Relaxed structures: SrPdTe

In SrPdTe, every Sr atom was replaced by Ca or Ba. Each began in the structure of SrPdTe, and the atoms and the lattice relaxed within its symmetry.

SrPdTe (I41md), relaxed in N12 (VASP):
{"group": "I4_1md", "cell": {"a": 4.426, "c": 16.184}, "sites": [["Pd", "4a", 0, 0, 0.5781], ["Sr", "4a", 0, 0, 0.0001], ["Te", "4a", 0, 0, 0.4155]]}

CaPdTe (I41md), relaxed in PBEsol (VASP):
{"group": "I4_1md", "cell": {"a": 4.262, "c": 16.126}, "sites": [["Ca", "4a", 0, 0, 0.0015], ["Pd", "4a", 0, 0, 0.5758], ["Te", "4a", 0, 0, 0.4163]]}

CaPdTe (I41md), relaxed in N12 (VASP):
{"group": "I4_1md", "cell": {"a": 4.235, "c": 16.278}, "sites": [["Ca", "4a", 0, 0, 0.0011], ["Pd", "4a", 0, 0, 0.5754], ["Te", "4a", 0, 0, 0.4172]]}

BaPdTe (I41md), relaxed in N12 (VASP):
{"group": "I4_1md", "cell": {"a": 4.597, "c": 16.241}, "sites": [["Ba", "4a", 0, 0, 0.9987], ["Pd", "4a", 0, 0, 0.5805], ["Te", "4a", 0, 0, 0.4145]]}

CaPdTe (I41md), held on the lattice of SrPdTe, relaxed in r2SCAN (VASP):
{"group": "I4_1md", "cell": {"a": 4.487, "c": 16.252}, "sites": [["Ca", "4a", 0, 0, 0.0016], ["Pd", "4a", 0, 0, 0.5771], ["Te", "4a", 0, 0, 0.415]]}

CaPdTe (I41md), held on the lattice of SrPdTe, relaxed in PBEsol (VASP):
{"group": "I4_1md", "cell": {"a": 4.439, "c": 16.043}, "sites": [["Ca", "4a", 0, 0, 0.001], ["Pd", "4a", 0, 0, 0.5778], ["Te", "4a", 0, 0, 0.415]]}

CaPdTe (I41md), held on the lattice of SrPdTe, relaxed in N12 (VASP):
{"group": "I4_1md", "cell": {"a": 4.426, "c": 16.185}, "sites": [["Ca", "4a", 0, 0, 0.0006], ["Pd", "4a", 0, 0, 0.5774], ["Te", "4a", 0, 0, 0.4157]]}
